Relaxed structures: Cd3ZnSeTe3

In Cd3ZnSeTe3, one Te atom in 12 (next to 3 Cd and 1 Zn) was replaced by S, Sb or Bi. All runs used one cell of 32 atoms, in which the atoms and the lattice relaxed.

S substituting for Te (next to 3 Cd and 1 Zn) in Cd3ZnSeTe3 (Pmm2), 1 in 12, relaxed in r2SCAN:
32
Lattice="8.8866 0.0049 6.3212 -8.8866 0.0049 6.3212 0 -8.8763 6.3143" pbc="T T T"
Zn 0 -0.194 0.192
Cd -2.048 -2.223 3.079
Cd 2.048 -2.223 3.079
Te -2.208 -0.026 4.882
Te 2.208 -0.026 4.882
Te -6.698 -0.026 4.959
Te 6.698 -0.026 4.959
Cd 0 -4.474 6.169
Zn -4.439 -0.01 6.363
Zn 4.439 -0.01 6.363
Te 0 -6.766 7.833
Te -4.493 -2.183 7.839
Te 0 -2.175 7.832
Te 4.493 -2.183 7.839
Cd -2.247 -2.236 9.533
Cd 2.247 -2.236 9.533
Cd -6.682 -6.651 9.553
Cd 6.682 -6.651 9.553
Cd -2.21 -6.6 9.559
Cd 2.21 -6.6 9.559
Se -6.699 -4.395 10.959
Se 6.699 -4.395 10.959
Se -2.191 -4.405 11.06
Se 2.191 -4.405 11.06
Cd -4.475 -4.423 12.449
Cd 4.475 -4.423 12.449
Cd 0 -4.248 12.611
Zn 0 -8.85 12.677
Te 0 -6.643 14.137
S 0 -2.147 14.144
Te -4.442 -6.692 14.152
Te 4.442 -6.692 14.152

S substituting for Te (next to 3 Cd and 1 Zn) in Cd3ZnSeTe3 (Pmm2), 1 in 12, relaxed in PBEsol:
32
Lattice="8.806 0.0042 6.259 -8.806 0.0042 6.259 0 -8.7973 6.2532" pbc="T T T"
Zn 0 -0.197 0.19
Cd -2.03 -2.204 3.048
Cd 2.03 -2.204 3.048
Te -2.187 -0.026 4.829
Te 2.187 -0.026 4.829
Te -6.639 -0.025 4.908
Te 6.639 -0.025 4.908
Cd 0 -4.435 6.11
Zn -4.396 -0.009 6.296
Zn 4.396 -0.009 6.296
Te 0 -6.705 7.754
Te -4.451 -2.165 7.763
Te 0 -2.159 7.756
Te 4.451 -2.165 7.763
Cd -2.226 -2.216 9.439
Cd 2.226 -2.216 9.439
Cd -6.621 -6.59 9.46
Cd 6.621 -6.59 9.46
Cd -2.189 -6.54 9.463
Cd 2.189 -6.54 9.463
Se -6.637 -4.355 10.853
Se 6.637 -4.355 10.853
Se -2.171 -4.366 10.954
Se 2.171 -4.366 10.954
Cd -4.434 -4.385 12.331
Cd 4.434 -4.385 12.331
Cd 0 -4.215 12.491
Zn 0 -8.773 12.552
Te -4.402 -6.632 14.015
Te 0 -6.585 14
Te 4.402 -6.632 14.015
S 0 -2.137 14.009

Sb substituting for Te (next to 3 Cd and 1 Zn) in Cd3ZnSeTe3 (Pmm2), 1 in 12, relaxed in r2SCAN:
32
Lattice="8.8883 0.0068 6.4063 -8.8883 0.0068 6.4063 0 -8.9209 6.3966" pbc="T T T"
Zn 0 -0.033 0.058
Cd -2.12 -2.259 3.26
Cd 2.12 -2.259 3.26
Te -2.228 -0.007 4.997
Te 2.228 -0.007 4.997
Cd 0 -4.458 6.248
Zn -4.457 0.003 6.473
Zn 4.457 0.003 6.473
Te 0 -6.741 7.924
Te -4.481 -2.184 7.947
Te 0 -2.179 7.945
Te 4.481 -2.184 7.947
Cd -2.22 -6.685 9.658
Cd 2.22 -6.685 9.658
Cd -6.673 -6.642 9.652
Cd 6.673 -6.642 9.652
Cd -2.241 -2.252 9.67
Cd 2.241 -2.252 9.67
Se -2.226 -4.471 11.133
Se 2.226 -4.471 11.133
Se -6.659 -4.456 11.175
Se 6.659 -4.456 11.175
Te -6.66 -8.908 11.359
Te 6.66 -8.908 11.359
Cd -4.426 -4.442 12.65
Cd 4.426 -4.442 12.65
Cd 0 -4.364 12.654
Zn 0 -8.901 12.868
Te -4.445 -6.723 14.335
Te 0 -6.701 14.324
Te 4.445 -6.723 14.335
Sb 0 -2.165 14.312

Sb substituting for Te (next to 3 Cd and 1 Zn) in Cd3ZnSeTe3 (Pmm2), 1 in 12, relaxed in PBEsol:
32
Lattice="8.8074 0.006 6.3358 -8.8074 0.006 6.3358 0 -8.8493 6.3273" pbc="T T T"
Zn 0 -0.025 0.063
Cd -2.108 -2.242 3.22
Cd 2.108 -2.242 3.22
Te -2.208 -0.008 4.934
Te 2.208 -0.008 4.934
Cd 0 -4.418 6.179
Zn -4.415 0.002 6.398
Zn 4.415 0.002 6.398
Te 0 -6.678 7.838
Te -4.436 -2.168 7.861
Te 0 -2.165 7.857
Te 4.436 -2.168 7.861
Cd -6.612 -6.591 9.547
Cd 6.612 -6.591 9.547
Cd -2.2 -6.63 9.554
Cd 2.2 -6.63 9.554
Cd -2.218 -2.236 9.566
Cd 2.218 -2.236 9.566
Se -2.204 -4.436 11.016
Se 2.204 -4.436 11.016
Se -6.598 -4.421 11.05
Se 6.598 -4.421 11.05
Te -6.603 -8.838 11.233
Te 6.603 -8.838 11.233
Cd -4.387 -4.407 12.515
Cd 4.387 -4.407 12.515
Cd 0 -4.339 12.524
Zn 0 -8.833 12.726
Te -4.405 -6.669 14.178
Te 4.405 -6.669 14.178
Te 0 -6.65 14.167
Sb 0 -2.149 14.154

Bi substituting for Te (next to 3 Cd and 1 Zn) in Cd3ZnSeTe3 (Pmm2), 1 in 12, spin-polarized, relaxed in PBEsol (doubtful):
32
Lattice="8.8143 0.0084 6.3585 -8.8143 0.0084 6.3585 0 -8.8581 6.3467" pbc="T T T"
Cd -2.137 -2.244 3.287
Cd 2.137 -2.244 3.287
Te -2.21 0.005 4.97
Te 2.21 0.005 4.97
Cd 0 -4.418 6.214
Zn 0 -8.819 6.348
Zn -4.422 0.007 6.427
Zn 4.422 0.007 6.427
Te 0 -6.681 7.871
Te -4.455 -2.168 7.888
Te 0 -2.162 7.887
Te 4.455 -2.168 7.888
Cd -6.611 -6.589 9.575
Cd -2.21 -6.644 9.58
Cd 2.21 -6.644 9.58
Cd 6.611 -6.589 9.575
Cd -2.226 -2.236 9.586
Cd 2.226 -2.236 9.586
Se -2.222 -4.443 11.033
Se 2.222 -4.443 11.033
Se -6.601 -4.436 11.108
Se 6.601 -4.436 11.108
Te -6.595 -8.845 11.254
Te 6.595 -8.845 11.254
Cd 0 -4.393 12.505
Cd -4.384 -4.41 12.567
Cd 4.384 -4.41 12.567
Zn 0 -8.834 12.782
Te -4.408 -6.674 14.225
Te 4.408 -6.674 14.225
Te 0 -6.649 14.225
Bi 0 -2.151 14.184
